Relaxed structures: BaCaGe

In BaCaGe, one Ca atom in 8 was replaced by Na, Mg or Bi. All runs used one cell of 24 atoms, in which the atoms and the lattice relaxed.

BaCaGe (Pnma), relaxed in r2SCAN:
{"group": "Pnma", "cell": {"a": 8.599, "b": 5.093, "c": 9.133}, "sites": [["Ba", "4c", 0.0276, 0.75, 0.1766], ["Ca", "4c", 0.1417, 0.75, 0.5759], ["Ge", "4c", 0.2175, 0.25, 0.3931]]}

BaCaGe (Pnma), relaxed in r2SCAN+SOC:
{"group": "Pnma", "cell": {"a": 8.597, "b": 5.092, "c": 9.135}, "sites": [["Ba", "4c", 0.0276, 0.25, 0.1766], ["Ca", "4c", 0.1417, 0.25, 0.5758], ["Ge", "4c", 0.2176, 0.75, 0.393]]}

Na substituting for Ca in BaCaGe (Pnma), 1 in 8, relaxed in r2SCAN:
24
Lattice="-8.5672 5.0087 -0.0095 8.5672 5.0087 0.0095 -0.0102 -5.0087 -9.2957" pbc="T T T"
Na -3.088 1.252 -8.673
Ca 5.475 1.252 -8.585
Ge -6.289 1.252 -8.272
Ge 2.384 1.252 -8.289
Ba -0.297 -1.191 -7.67
Ba -0.297 3.696 -7.67
Ba -4.474 3.659 -6.33
Ba 4.093 3.854 -6.32
Ge -1.85 1.252 -5.592
Ge 6.648 1.252 -5.648
Ca 1.264 1.252 -5.329
Ca 1.171 6.261 -5.349
Ca -1.198 -1.244 -3.958
Ca -1.198 3.748 -3.958
Ge -6.65 3.742 -3.636
Ge 1.917 3.771 -3.626
Ba -4.08 1.252 -2.988
Ba 4.539 1.252 -2.967
Ba 0.209 1.252 -1.64
Ba 0.204 6.261 -1.612
Ge -2.385 3.698 -1.056
Ge 6.182 3.815 -1.047
Ca 3.082 3.723 -0.663
Ca -5.485 3.79 -0.672

Na substituting for Ca in BaCaGe (Pnma), 1 in 8, relaxed in PBEsol:
24
Lattice="-8.4513 4.9379 -0.0011 8.4513 4.9379 0.0011 -0.001 -4.9379 -9.202" pbc="T T T"
Na -3.037 1.234 -8.581
Ca 5.413 1.234 -8.512
Ge -6.207 1.234 -8.162
Ge 2.351 1.234 -8.189
Ba -0.295 -1.176 -7.601
Ba -0.295 3.645 -7.601
Ba -4.42 3.616 -6.25
Ba 4.031 3.791 -6.249
Ge -1.835 1.234 -5.562
Ge 6.552 1.234 -5.615
Ca 1.251 1.234 -5.274
Ca 1.163 6.172 -5.288
Ca -1.177 -1.228 -3.922
Ca -1.177 3.697 -3.922
Ge -6.544 3.69 -3.575
Ge 1.907 3.717 -3.574
Ba -4.011 1.234 -2.963
Ba 4.492 1.234 -2.949
Ba 0.219 1.234 -1.614
Ba 0.208 6.172 -1.582
Ge -2.341 3.647 -1.063
Ge 6.111 3.76 -1.062
Ca -5.411 3.737 -0.658
Ca 3.041 3.67 -0.657

Mg substituting for Ca in BaCaGe (Pnma), 1 in 8, relaxed in r2SCAN:
24
Lattice="-8.5425 5.048 -0.0575 8.5425 5.048 0.0575 -0.0624 -5.048 -9.1192" pbc="T T T"
Mg -3.204 1.262 -8.646
Ca 5.418 1.262 -8.361
Ge -6.109 1.262 -8.199
Ge 2.363 1.262 -8.135
Ba -0.341 -1.153 -7.498
Ba -0.341 3.677 -7.498
Ba -4.476 3.688 -6.258
Ba 4.067 3.884 -6.201
Ge -1.928 1.262 -5.576
Ge 6.665 1.262 -5.513
Ca 1.17 6.31 -5.26
Ca 1.245 1.262 -5.232
Ca -1.23 -1.271 -3.864
Ca -1.23 3.795 -3.864
Ge -6.691 3.779 -3.613
Ge 1.851 3.793 -3.555
Ba -4.128 1.262 -2.919
Ba 4.463 1.262 -2.942
Ba 0.174 6.31 -1.56
Ba 0.245 1.262 -1.548
Ge -2.431 3.845 -0.951
Ge 6.112 3.727 -0.894
Ca -5.479 3.807 -0.7
Ca 3.064 3.764 -0.642

Mg substituting for Ca in BaCaGe (Pnma), 1 in 8, relaxed in PBEsol:
24
Lattice="-8.4345 4.988 -0.0446 8.4345 4.988 0.0446 -0.0486 -4.988 -8.9929" pbc="T T T"
Mg -3.122 1.247 -8.464
Ca 5.37 1.247 -8.264
Ge -6.025 1.247 -8.053
Ge 2.344 1.247 -8.011
Ba -0.329 -1.15 -7.41
Ba -0.329 3.644 -7.41
Ba -4.428 3.663 -6.152
Ba 4.006 3.819 -6.108
Ge -1.916 1.247 -5.563
Ge 6.583 1.247 -5.455
Ca 1.231 1.247 -5.162
Ca 1.165 6.235 -5.181
Ca -1.213 -1.249 -3.82
Ca -1.213 3.743 -3.82
Ge -6.601 3.736 -3.538
Ge 1.833 3.746 -3.493
Ba -4.061 1.247 -2.891
Ba 4.432 1.247 -2.894
Ba 0.255 1.247 -1.513
Ba 0.173 6.235 -1.525
Ge -2.394 3.794 -0.956
Ge 6.041 3.688 -0.912
Ca -5.41 3.763 -0.683
Ca 3.024 3.719 -0.639

Bi substituting for Ca in BaCaGe (Pnma), 1 in 8, relaxed in r2SCAN:
24
Lattice="-8.4671 4.9997 -0.1432 8.4671 4.9997 0.1432 -0.1557 -4.9997 -9.4953" pbc="T T T"
Bi -3.298 1.25 -9.337
Ca 5.225 1.25 -8.618
Ge -6.372 1.25 -8.528
Ge 2.184 1.25 -8.462
Ba -0.479 -1.021 -7.814
Ba -0.479 3.52 -7.814
Ba -4.407 3.506 -6.555
Ba 4.06 3.993 -6.412
Ge 6.517 1.25 -5.739
Ge -1.827 1.25 -5.404
Ca 1.233 1.25 -5.378
Ca 1.086 6.25 -5.407
Ca -1.216 -1.281 -4.048
Ca -1.216 3.781 -4.048
Ge -6.586 3.726 -3.799
Ge 1.881 3.774 -3.656
Ba 4.349 1.25 -3.122
Ba -4.125 1.25 -3.027
Ba 0.148 1.25 -1.712
Ba 0.222 6.25 -1.643
Ge -2.391 3.677 -1.102
Ge 6.076 3.822 -0.959
Ca -5.459 3.802 -0.751
Ca 3.008 3.698 -0.608

Bi substituting for Ca in BaCaGe (Pnma), 1 in 8, relaxed in PBEsol:
24
Lattice="-8.3414 4.9366 -0.1419 8.3414 4.9366 0.1419 -0.1542 -4.9366 -9.3615" pbc="T T T"
Bi -3.213 1.234 -9.145
Ca 5.164 1.234 -8.504
Ge -6.266 1.234 -8.411
Ge 2.15 1.234 -8.328
Ba -0.461 -1.02 -7.717
Ba -0.461 3.488 -7.717
Ba -4.359 3.493 -6.454
Ba 3.983 3.912 -6.312
Ge 6.408 1.234 -5.666
Ge -1.835 1.234 -5.39
Ca 1.213 1.234 -5.311
Ca 1.079 6.171 -5.332
Ca -1.207 -1.269 -3.998
Ca -1.207 3.737 -3.998
Ge -6.486 3.686 -3.734
Ge 1.856 3.719 -3.592
Ba 4.291 1.234 -3.058
Ba -4.067 1.234 -2.993
Ba 0.15 1.234 -1.674
Ba 0.216 6.171 -1.605
Ge -2.356 3.651 -1.095
Ge 5.986 3.754 -0.953
Ca -5.385 3.749 -0.747
Ca 2.956 3.656 -0.605

Bi substituting for Ca in BaCaGe (Pnma), 1 in 8, relaxed in r2SCAN+SOC:
24
Lattice="-8.466 5.0028 -0.1393 8.466 5.0028 0.1393 -0.1513 -5.0028 -9.4905" pbc="T T T"
Bi -3.273 1.251 -9.321
Ca 5.229 1.251 -8.614
Ge -6.383 1.251 -8.525
Ge 2.185 1.251 -8.461
Ba -0.474 -1.027 -7.809
Ba -0.474 3.528 -7.809
Ba -4.406 3.506 -6.553
Ba 4.06 3.998 -6.414
Ge 6.516 1.251 -5.731
Ge -1.826 1.251 -5.41
Ca 1.236 1.251 -5.379
Ca 1.086 6.253 -5.404
Ca -1.215 -1.278 -4.045
Ca -1.215 3.779 -4.045
Ge -6.582 3.728 -3.797
Ge 1.884 3.776 -3.658
Ba 4.351 1.251 -3.113
Ba -4.125 1.251 -3.026
Ba 0.152 1.251 -1.713
Ba 0.217 6.253 -1.645
Ge -2.388 3.663 -1.102
Ge 6.078 3.842 -0.963
Ca -5.457 3.803 -0.745
Ca 3.009 3.701 -0.606
